Relaxed structures: InGaSb2

In InGaSb2, every Sb atom was replaced by N, P or As. Each began in the structure of InGaSb2, and the atoms and the lattice relaxed within its symmetry.

InGaSb2 (Cm), relaxed in r2SCAN (our DFT code):
{"group": "Cm", "cell": {"a": 16.627, "b": 4.472, "c": 7.755, "beta": 117.52}, "sites": [["Ga", "2a", 0.2532, 0.5, 0.0893], ["Ga", "2a", 0.4966, 0, 0.1603], ["In", "2a", 0.0033, 0, 0.6718], ["In", "2a", 0.2459, 0, 0.5787], ["Sb", "2a", 0.055, 0, 0.3741], ["Sb", "2a", 0.0703, 0.5, 0.9171], ["Sb", "2a", 0.3127, 0.5, 0.4703], ["Sb", "2a", 0.3132, 0, 0.9885]]}

InGaSb2 (Cm), relaxed in PBEsol (our DFT code):
{"group": "Cm", "cell": {"a": 16.54, "b": 4.454, "c": 7.714, "beta": 117.53}, "sites": [["Ga", "2a", 0.2535, 0.5, 0.0892], ["Ga", "2a", 0.4963, 0, 0.1601], ["In", "2a", 0.0036, 0, 0.6727], ["In", "2a", 0.2456, 0, 0.5781], ["Sb", "2a", 0.0547, 0, 0.3738], ["Sb", "2a", 0.0706, 0.5, 0.9179], ["Sb", "2a", 0.3129, 0.5, 0.4707], ["Sb", "2a", 0.3129, 0, 0.9878]]}

InGaSb2 (Cm), relaxed in PBEsol+D3(BJ) (VASP):
{"group": "Cm", "cell": {"a": 16.355, "b": 4.401, "c": 7.624, "beta": 117.48}, "sites": [["Ga", "2a", 0.2541, 0.5, 0.0893], ["Ga", "2a", 0.4959, 0, 0.1593], ["In", "2a", 0.0039, 0, 0.6738], ["In", "2a", 0.2449, 0, 0.5772], ["Sb", "2a", 0.054, 0, 0.3731], ["Sb", "2a", 0.0713, 0.5, 0.9192], ["Sb", "2a", 0.3128, 0, 0.987], ["Sb", "2a", 0.3133, 0.5, 0.4712]]}

InGaSb2 (Cm), relaxed in r2SCAN+D4 (our DFT code):
{"group": "Cm", "cell": {"a": 16.556, "b": 4.453, "c": 7.721, "beta": 117.51}, "sites": [["Ga", "2a", 0.2534, 0.5, 0.0892], ["Ga", "2a", 0.4965, 0, 0.1602], ["In", "2a", 0.0033, 0, 0.6721], ["In", "2a", 0.2458, 0, 0.5786], ["Sb", "2a", 0.0549, 0, 0.3738], ["Sb", "2a", 0.0705, 0.5, 0.9174], ["Sb", "2a", 0.3128, 0.5, 0.4704], ["Sb", "2a", 0.3131, 0, 0.9884]]}

InGaSb2 (Cm), relaxed in HSE06 (our DFT code):
{"group": "Cm", "cell": {"a": 16.61, "b": 4.468, "c": 7.76, "beta": 117.57}, "sites": [["Ga", "2a", 0.2532, 0.5, 0.089], ["Ga", "2a", 0.4968, 0, 0.1609], ["In", "2a", 0.0032, 0, 0.6719], ["In", "2a", 0.2462, 0, 0.5787], ["Sb", "2a", 0.0552, 0, 0.3753], ["Sb", "2a", 0.0699, 0.5, 0.9163], ["Sb", "2a", 0.3126, 0.5, 0.4704], ["Sb", "2a", 0.3131, 0, 0.9878]]}

InGaN2 (Cm), relaxed in r2SCAN+D4 (our DFT code):
{"group": "Cm", "cell": {"a": 12.305, "b": 3.341, "c": 5.834, "beta": 117.83}, "sites": [["Ga", "2a", 0.255, 0.5, 0.0928], ["Ga", "2a", 0.4964, 0, 0.1604], ["In", "2a", 0.0057, 0, 0.6756], ["In", "2a", 0.2458, 0, 0.5767], ["N", "2a", 0.0494, 0, 0.3608], ["N", "2a", 0.0733, 0.5, 0.9304], ["N", "2a", 0.3117, 0.5, 0.4599], ["N", "2a", 0.3129, 0, 0.9936]]}

InGaN2 (Cm), relaxed in HSE06 (our DFT code):
{"group": "Cm", "cell": {"a": 12.324, "b": 3.35, "c": 5.841, "beta": 117.92}, "sites": [["Ga", "2a", 0.2549, 0.5, 0.0927], ["Ga", "2a", 0.4966, 0, 0.1608], ["In", "2a", 0.0056, 0, 0.6754], ["In", "2a", 0.2461, 0, 0.5766], ["N", "2a", 0.05, 0, 0.3625], ["N", "2a", 0.0726, 0.5, 0.9286], ["N", "2a", 0.3116, 0.5, 0.4608], ["N", "2a", 0.3127, 0, 0.9929]]}

InGaP2 (Cm), relaxed in r2SCAN (our DFT code):
{"group": "Cm", "cell": {"a": 14.869, "b": 3.997, "c": 6.956, "beta": 117.52}, "sites": [["Ga", "2a", 0.2533, 0.5, 0.0896], ["Ga", "2a", 0.4965, 0, 0.1606], ["In", "2a", 0.0035, 0, 0.6723], ["In", "2a", 0.2458, 0, 0.5784], ["P", "2a", 0.0538, 0, 0.3707], ["P", "2a", 0.0713, 0.5, 0.9213], ["P", "2a", 0.3124, 0.5, 0.4666], ["P", "2a", 0.3135, 0, 0.9906]]}

InGaP2 (Cm), relaxed in PBEsol (our DFT code):
{"group": "Cm", "cell": {"a": 14.81, "b": 3.984, "c": 6.927, "beta": 117.54}, "sites": [["Ga", "2a", 0.2535, 0.5, 0.0894], ["Ga", "2a", 0.4963, 0, 0.1603], ["In", "2a", 0.0037, 0, 0.6728], ["In", "2a", 0.2456, 0, 0.5782], ["P", "2a", 0.0537, 0, 0.3706], ["P", "2a", 0.0714, 0.5, 0.9215], ["P", "2a", 0.3125, 0.5, 0.4672], ["P", "2a", 0.3134, 0, 0.9902]]}

InGaP2 (Cm), relaxed in r2SCAN+D4 (our DFT code):
{"group": "Cm", "cell": {"a": 14.815, "b": 3.982, "c": 6.931, "beta": 117.5}, "sites": [["Ga", "2a", 0.2534, 0.5, 0.0896], ["Ga", "2a", 0.4964, 0, 0.1604], ["In", "2a", 0.0036, 0, 0.6725], ["In", "2a", 0.2457, 0, 0.5784], ["P", "2a", 0.0537, 0, 0.3705], ["P", "2a", 0.0714, 0.5, 0.9216], ["P", "2a", 0.3124, 0.5, 0.4667], ["P", "2a", 0.3136, 0, 0.9906]]}

InGaP2 (Cm), relaxed in HSE06 (our DFT code):
{"group": "Cm", "cell": {"a": 14.876, "b": 4.002, "c": 6.962, "beta": 117.59}, "sites": [["Ga", "2a", 0.2533, 0.5, 0.0893], ["Ga", "2a", 0.4967, 0, 0.161], ["In", "2a", 0.0035, 0, 0.6723], ["In", "2a", 0.246, 0, 0.5784], ["P", "2a", 0.0541, 0, 0.3719], ["P", "2a", 0.0708, 0.5, 0.9202], ["P", "2a", 0.3123, 0.5, 0.4672], ["P", "2a", 0.3134, 0, 0.99]]}

InGaAs2 (Cm), relaxed in r2SCAN (our DFT code):
{"group": "Cm", "cell": {"a": 15.42, "b": 4.149, "c": 7.204, "beta": 117.53}, "sites": [["As", "2a", 0.0542, 0, 0.3715], ["As", "2a", 0.071, 0.5, 0.9199], ["As", "2a", 0.3126, 0.5, 0.4683], ["As", "2a", 0.3133, 0, 0.9899], ["Ga", "2a", 0.2533, 0.5, 0.0899], ["Ga", "2a", 0.4964, 0, 0.1603], ["In", "2a", 0.0036, 0, 0.6722], ["In", "2a", 0.2458, 0, 0.5783]]}

InGaAs2 (Cm), relaxed in PBEsol+D3(BJ) (VASP):
{"group": "Cm", "cell": {"a": 15.226, "b": 4.098, "c": 7.11, "beta": 117.51}, "sites": [["As", "2a", 0.0535, 0, 0.3704], ["As", "2a", 0.0717, 0.5, 0.9211], ["As", "2a", 0.313, 0.5, 0.4692], ["As", "2a", 0.313, 0, 0.9892], ["Ga", "2a", 0.2539, 0.5, 0.09], ["Ga", "2a", 0.4959, 0, 0.1593], ["In", "2a", 0.0041, 0, 0.6733], ["In", "2a", 0.2452, 0, 0.5777]]}

InGaAs2 (Cm), relaxed in r2SCAN+D4 (our DFT code):
{"group": "Cm", "cell": {"a": 15.361, "b": 4.132, "c": 7.177, "beta": 117.51}, "sites": [["As", "2a", 0.054, 0, 0.3712], ["As", "2a", 0.0711, 0.5, 0.9201], ["As", "2a", 0.3126, 0.5, 0.4683], ["As", "2a", 0.3133, 0, 0.9899], ["Ga", "2a", 0.2534, 0.5, 0.0898], ["Ga", "2a", 0.4964, 0, 0.1601], ["In", "2a", 0.0036, 0, 0.6723], ["In", "2a", 0.2457, 0, 0.5783]]}

InGaAs2 (Cm), relaxed in HSE06 (our DFT code):
{"group": "Cm", "cell": {"a": 15.438, "b": 4.154, "c": 7.219, "beta": 117.59}, "sites": [["As", "2a", 0.0545, 0, 0.3728], ["As", "2a", 0.0706, 0.5, 0.919], ["As", "2a", 0.3125, 0.5, 0.4685], ["As", "2a", 0.3132, 0, 0.9892], ["Ga", "2a", 0.2533, 0.5, 0.0895], ["Ga", "2a", 0.4967, 0, 0.1608], ["In", "2a", 0.0035, 0, 0.6722], ["In", "2a", 0.2461, 0, 0.5783]]}

InGaAs2 (Cm), held on the lattice of InGaSb2, relaxed in r2SCAN (our DFT code):
{"group": "Cm", "cell": {"a": 16.628, "b": 4.471, "c": 7.755, "beta": 117.52}, "sites": [["As", "2a", 0.0562, 0, 0.3766], ["As", "2a", 0.0684, 0.5, 0.9148], ["As", "2a", 0.3117, 0.5, 0.4678], ["As", "2a", 0.3134, 0, 0.9894], ["Ga", "2a", 0.253, 0.5, 0.0918], ["Ga", "2a", 0.4979, 0, 0.1627], ["In", "2a", 0.0026, 0, 0.6705], ["In", "2a", 0.2471, 0, 0.5765]]}

InGaAs2 (Cm), held on the lattice of InGaSb2, relaxed in PBEsol (our DFT code):
{"group": "Cm", "cell": {"a": 16.539, "b": 4.454, "c": 7.714, "beta": 117.53}, "sites": [["As", "2a", 0.0561, 0, 0.3763], ["As", "2a", 0.0684, 0.5, 0.9148], ["As", "2a", 0.3118, 0.5, 0.4682], ["As", "2a", 0.3133, 0, 0.9894], ["Ga", "2a", 0.2528, 0.5, 0.0912], ["Ga", "2a", 0.4978, 0, 0.1627], ["In", "2a", 0.0027, 0, 0.6705], ["In", "2a", 0.2472, 0, 0.5771]]}

InGaAs2 (Cm), held on the lattice of InGaSb2, relaxed in r2SCAN+D4 (our DFT code):
{"group": "Cm", "cell": {"a": 16.555, "b": 4.453, "c": 7.721, "beta": 117.51}, "sites": [["As", "2a", 0.0561, 0, 0.3763], ["As", "2a", 0.0685, 0.5, 0.915], ["As", "2a", 0.3118, 0.5, 0.4679], ["As", "2a", 0.3134, 0, 0.9895], ["Ga", "2a", 0.2529, 0.5, 0.0916], ["Ga", "2a", 0.4978, 0, 0.1626], ["In", "2a", 0.0026, 0, 0.6705], ["In", "2a", 0.247, 0, 0.5768]]}

InGaAs2 (Cm), held on the lattice of InGaSb2, relaxed in HSE06 (our DFT code):
{"group": "Cm", "cell": {"a": 16.61, "b": 4.468, "c": 7.76, "beta": 117.57}, "sites": [["As", "2a", 0.0565, 0, 0.3776], ["As", "2a", 0.0681, 0.5, 0.9141], ["As", "2a", 0.3117, 0.5, 0.4682], ["As", "2a", 0.3133, 0, 0.9888], ["Ga", "2a", 0.2529, 0.5, 0.0914], ["Ga", "2a", 0.4979, 0, 0.1629], ["In", "2a", 0.0026, 0, 0.6703], ["In", "2a", 0.2472, 0, 0.5769]]}
